Relaxed structures: Sc5ZrAu4

Films of Sc5ZrAu4 were cut with (110) or (101) faces. Each has the bulk's composition, and bare surfaces. Indices refer to the conventional cell of the ordered crystal (P4/mmm). The in-plane lattice was held at the bulk's, and all atoms relaxed.

Sc5ZrAu4 (P4/mmm), relaxed in PBEsol:
{"group": "P4/mmm", "cell": {"a": 3.305, "c": 17.963}, "sites": [["Au", "2h", 0.5, 0.5, 0.0959], ["Au", "2h", 0.5, 0.5, 0.2883], ["Sc", "1a", 0, 0, 0], ["Sc", "2g", 0, 0, 0.1918], ["Sc", "2g", 0, 0, 0.3825], ["Zr", "1d", 0.5, 0.5, 0.5]]}

Sc5ZrAu4 (P4/mmm), relaxed in r2SCAN+D3(BJ):
{"group": "P4/mmm", "cell": {"a": 3.317, "c": 18.067}, "sites": [["Au", "2h", 0.5, 0.5, 0.0951], ["Au", "2h", 0.5, 0.5, 0.2867], ["Sc", "1a", 0, 0, 0], ["Sc", "2g", 0, 0, 0.1908], ["Sc", "2g", 0, 0, 0.3808], ["Zr", "1d", 0.5, 0.5, 0.5]]}

The (110) surface of Sc5ZrAu4 (P4/mmm), 9.3 Å film, relaxed in r2SCAN:
40
Lattice="18.2005 0 0 0 4.7194 0 0 0 20.0119" pbc="T T F"
Sc 0 2.36 6.273
Sc 3.414 2.36 6.356
Sc 14.786 2.36 6.356
Au 1.698 0 6.573
Au 5.154 0 6.633
Au 13.047 0 6.633
Au 16.503 0 6.573
Sc 6.856 2.36 6.601
Sc 11.344 2.36 6.601
Zr 9.1 0 6.837
Au 1.663 2.36 8.585
Au 16.537 2.36 8.585
Sc 0 0 8.84
Sc 3.338 0 8.827
Sc 6.824 0 8.85
Sc 11.377 0 8.85
Sc 14.862 0 8.827
Au 5.039 2.36 8.759
Zr 9.1 2.36 8.78
Au 13.162 2.36 8.759
Zr 9.1 0 11.231
Sc 0 2.36 11.172
Sc 3.338 2.36 11.185
Sc 6.824 2.36 11.162
Sc 11.377 2.36 11.162
Sc 14.862 2.36 11.185
Au 5.039 0 11.253
Au 13.162 0 11.253
Au 1.663 0 11.427
Au 16.537 0 11.427
Zr 9.1 2.36 13.175
Sc 6.856 0 13.411
Sc 11.344 0 13.411
Au 1.698 2.36 13.439
Au 5.154 2.36 13.379
Au 13.047 2.36 13.379
Au 16.503 2.36 13.439
Sc 0 0 13.738
Sc 3.414 0 13.656
Sc 14.786 0 13.656

The (110) surface of Sc5ZrAu4 (P4/mmm), 9.3 Å film, relaxed in PBEsol:
40
Lattice="17.9633 0 0 0 4.6746 0 0 0 20.0119" pbc="T T F"
Sc 0 2.337 6.279
Sc 3.391 2.337 6.361
Sc 14.572 2.337 6.361
Au 1.682 0 6.605
Au 16.281 0 6.605
Sc 6.798 2.337 6.608
Sc 11.166 2.337 6.608
Au 5.106 0 6.669
Au 12.857 0 6.669
Zr 8.982 0 6.876
Au 1.649 2.337 8.578
Au 16.315 2.337 8.578
Au 4.995 2.337 8.747
Au 12.968 2.337 8.747
Sc 3.312 0 8.846
Sc 14.652 0 8.846
Zr 8.982 2.337 8.788
Sc 0 0 8.86
Sc 6.771 0 8.877
Sc 11.193 0 8.877
Sc 6.771 2.337 11.135
Sc 11.193 2.337 11.135
Zr 8.982 0 11.224
Sc 0 2.337 11.152
Sc 3.312 2.337 11.166
Sc 14.652 2.337 11.166
Au 4.995 0 11.265
Au 12.968 0 11.265
Au 1.649 0 11.434
Au 16.315 0 11.434
Zr 8.982 2.337 13.136
Au 5.106 2.337 13.343
Au 12.857 2.337 13.343
Sc 6.798 0 13.404
Sc 11.166 0 13.404
Au 1.682 2.337 13.406
Au 16.281 2.337 13.406
Sc 0 0 13.733
Sc 3.391 0 13.651
Sc 14.572 0 13.651

The (110) surface of Sc5ZrAu4 (P4/mmm), 9.3 Å film, relaxed in r2SCAN+D3(BJ):
40
Lattice="18.0674 0 0 0 4.6904 0 0 0 20.0119" pbc="T T F"
Sc 0 2.345 6.26
Sc 3.393 2.345 6.346
Sc 14.674 2.345 6.346
Au 1.686 0 6.578
Au 5.12 0 6.638
Au 12.947 0 6.638
Au 16.381 0 6.578
Sc 6.809 2.345 6.589
Sc 11.258 2.345 6.589
Zr 9.034 0 6.825
Au 1.65 2.345 8.583
Au 16.418 2.345 8.583
Sc 3.314 0 8.837
Sc 14.753 0 8.837
Au 5.011 2.345 8.762
Zr 9.034 2.345 8.774
Au 13.057 2.345 8.762
Sc 0 0 8.852
Sc 6.784 0 8.855
Sc 11.283 0 8.855
Zr 9.034 0 11.238
Sc 0 2.345 11.159
Sc 3.314 2.345 11.175
Sc 6.784 2.345 11.157
Sc 11.283 2.345 11.157
Sc 14.753 2.345 11.175
Au 5.011 0 11.25
Au 13.057 0 11.25
Au 1.65 0 11.429
Au 16.418 0 11.429
Zr 9.034 2.345 13.187
Sc 6.809 0 13.423
Sc 11.258 0 13.423
Au 1.686 2.345 13.434
Au 5.12 2.345 13.374
Au 12.947 2.345 13.374
Au 16.381 2.345 13.434
Sc 3.393 0 13.666
Sc 14.674 0 13.666
Sc 0 0 13.752

The (101) surface of Sc5ZrAu4 (P4/mmm), 9.8 Å film, relaxed in r2SCAN:
30
Lattice="18.5039 0 0 0 3.3371 0 0 0 22.1293" pbc="T T F"
Sc 10.92 0 6.635
Au 1.788 1.669 6.574
Au 5.027 1.669 7.257
Sc 14.538 0 7.385
Sc 18.232 0 7.654
Zr 8.5 1.669 7.87
Au 12.437 1.669 8.264
Sc 2.998 0 8.419
Au 16.285 1.669 8.789
Sc 6.127 0 9.188
Sc 10.424 0 9.707
Au 0.76 1.669 9.789
Sc 13.979 0 10.433
Au 4.162 1.669 10.62
Sc 17.292 0 11.065
Zr 8.04 1.669 11.065
Au 11.918 1.669 11.51
Sc 2.101 0 11.697
Au 15.32 1.669 12.341
Sc 5.656 0 12.422
Sc 9.953 0 12.941
Au 18.298 1.669 13.341
Sc 13.082 0 13.711
Au 3.643 1.669 13.865
Zr 7.58 1.669 14.259
Sc 16.352 0 14.475
Sc 1.542 0 14.744
Au 11.053 1.669 14.872
Sc 5.16 0 15.494
Au 14.292 1.669 15.555

The (101) surface of Sc5ZrAu4 (P4/mmm), 9.8 Å film, relaxed in PBEsol:
30
Lattice="18.2649 0 0 0 3.3054 0 0 0 22.1293" pbc="T T F"
Au 1.808 1.653 6.646
Sc 10.746 0 6.67
Au 4.937 1.653 7.29
Sc 14.345 0 7.402
Sc 17.998 0 7.67
Zr 8.378 1.653 7.926
Au 12.242 1.653 8.302
Sc 2.965 0 8.496
Au 16.064 1.653 8.845
Sc 6.065 0 9.205
Sc 10.251 0 9.715
Au 0.771 1.653 9.799
Sc 13.795 0 10.387
Au 4.113 1.653 10.646
Sc 17.068 0 11.065
Zr 7.936 1.653 11.065
Au 11.759 1.653 11.483
Sc 2.077 0 11.743
Au 15.101 1.653 12.33
Sc 5.621 0 12.414
Sc 9.807 0 12.924
Au 18.073 1.653 13.284
Sc 12.907 0 13.633
Au 3.63 1.653 13.827
Zr 7.494 1.653 14.204
Sc 16.139 0 14.46
Sc 1.527 0 14.727
Au 10.935 1.653 14.839
Sc 5.126 0 15.459
Au 14.064 1.653 15.484

The (101) surface of Sc5ZrAu4 (P4/mmm), 9.8 Å film, relaxed in r2SCAN+D3(BJ):
30
Lattice="18.3693 0 0 0 3.3166 0 0 0 22.1293" pbc="T T F"
Sc 10.838 0 6.637
Au 1.805 1.658 6.58
Au 4.998 1.658 7.267
Sc 14.443 0 7.361
Sc 18.104 0 7.646
Zr 8.414 1.658 7.863
Au 12.354 1.658 8.281
Sc 2.974 0 8.453
Au 16.166 1.658 8.801
Sc 6.078 0 9.207
Sc 10.334 0 9.698
Au 0.768 1.658 9.788
Sc 13.894 0 10.402
Au 4.122 1.658 10.645
Sc 17.166 0 11.065
Zr 7.981 1.658 11.065
Au 11.841 1.658 11.484
Sc 2.069 0 11.728
Au 15.195 1.658 12.341
Sc 5.629 0 12.431
Sc 9.885 0 12.922
Au 18.166 1.658 13.328
Sc 12.988 0 13.677
Au 3.608 1.658 13.848
Zr 7.549 1.658 14.266
Sc 16.228 0 14.483
Sc 1.52 0 14.768
Au 10.965 1.658 14.863
Sc 5.125 0 15.492
Au 14.158 1.658 15.549
